Relaxed structures: AlGaN2

In AlGaN2, every Ga atom was replaced by B or In. Each began in the structure of AlGaN2, and the atoms and the lattice relaxed within its symmetry.

AlInN2 (P3m1), held on the lattice of AlGaN2, relaxed in PBEsol (VASP):
{"group": "P3m1", "cell": {"a": 3.146, "c": 5.096}, "sites": [["Al", "1c", "2/3", "1/3", 0.9982], ["In", "1a", 0, 0, 0.5073], ["N", "1a", 0, 0, 0.9091], ["N", "1c", "2/3", "1/3", 0.3454]]}
